Relaxed structures: PbSe

A uniaxial stress strained PbSe along [001]. Positive strain is tensile. The atoms and the rest of the lattice relaxed, so that the only stress is the imposed one.

PbSe (Fm-3m), +1.2% uniaxial strain along [001], relaxed in PBEsol (VASP):
{"group": "I4/mmm", "cell": {"a": 4.312, "c": 6.177}, "sites": [["Pb", "2a", 0, 0, 0], ["Se", "2b", 0, 0, 0.5]]}

PbSe (Fm-3m), +1.2% uniaxial strain along [001], relaxed in PBE (GPAW):
{"group": "I4/mmm", "cell": {"a": 4.385, "c": 6.282}, "sites": [["Pb", "2a", 0, 0, 0], ["Se", "2b", 0, 0, 0.5]]}

PbSe (Fm-3m), +1.2% uniaxial strain along [001], relaxed in r2SCAN (GPAW):
{"group": "I4/mmm", "cell": {"a": 4.359, "c": 6.246}, "sites": [["Pb", "2a", 0, 0, 0], ["Se", "2b", 0, 0, 0.5]]}

PbSe (Fm-3m), +2.4% uniaxial strain along [001], relaxed in PBEsol (VASP):
{"group": "I4/mmm", "cell": {"a": 4.308, "c": 6.25}, "sites": [["Pb", "2a", 0, 0, 0], ["Se", "2b", 0, 0, 0.5]]}

PbSe (Fm-3m), +2.4% uniaxial strain along [001], relaxed in PBE (GPAW):
{"group": "I4/mmm", "cell": {"a": 4.38, "c": 6.357}, "sites": [["Pb", "2a", 0, 0, 0], ["Se", "2b", 0, 0, 0.5]]}

PbSe (Fm-3m), +2.4% uniaxial strain along [001], relaxed in r2SCAN (GPAW):
{"group": "I4/mmm", "cell": {"a": 4.354, "c": 6.32}, "sites": [["Pb", "2a", 0, 0, 0], ["Se", "2b", 0, 0, 0.5]]}

PbSe (Fm-3m), +3.6% uniaxial strain along [001], relaxed in PBEsol (VASP):
{"group": "I4/mmm", "cell": {"a": 4.304, "c": 6.323}, "sites": [["Pb", "2a", 0, 0, 0], ["Se", "2b", 0, 0, 0.5]]}

PbSe (Fm-3m), +3.6% uniaxial strain along [001], relaxed in PBE (GPAW):
{"group": "I4/mmm", "cell": {"a": 4.375, "c": 6.431}, "sites": [["Pb", "2a", 0, 0, 0], ["Se", "2b", 0, 0, 0.5]]}

PbSe (Fm-3m), +3.6% uniaxial strain along [001], relaxed in r2SCAN (GPAW):
{"group": "I4/mmm", "cell": {"a": 4.35, "c": 6.394}, "sites": [["Pb", "2a", 0, 0, 0], ["Se", "2b", 0, 0, 0.5]]}

PbSe (Fm-3m), +3.6% uniaxial strain along [001], other dimensions held, relaxed in PBEsol (VASP):
{"group": "I4/mmm", "cell": {"a": 4.316, "c": 6.323}, "sites": [["Pb", "2a", 0, 0, 0], ["Se", "2b", 0, 0, 0.5]]}

PbSe (Fm-3m), +3.6% uniaxial strain along [001], other dimensions held, relaxed in PBE (GPAW):
{"group": "I4/mmm", "cell": {"a": 4.389, "c": 6.431}, "sites": [["Pb", "2a", 0, 0, 0], ["Se", "2b", 0, 0, 0.5]]}

PbSe (Fm-3m), +3.6% uniaxial strain along [001], other dimensions held, relaxed in r2SCAN (GPAW):
{"group": "I4/mmm", "cell": {"a": 4.364, "c": 6.394}, "sites": [["Pb", "2a", 0, 0, 0], ["Se", "2b", 0, 0, 0.5]]}
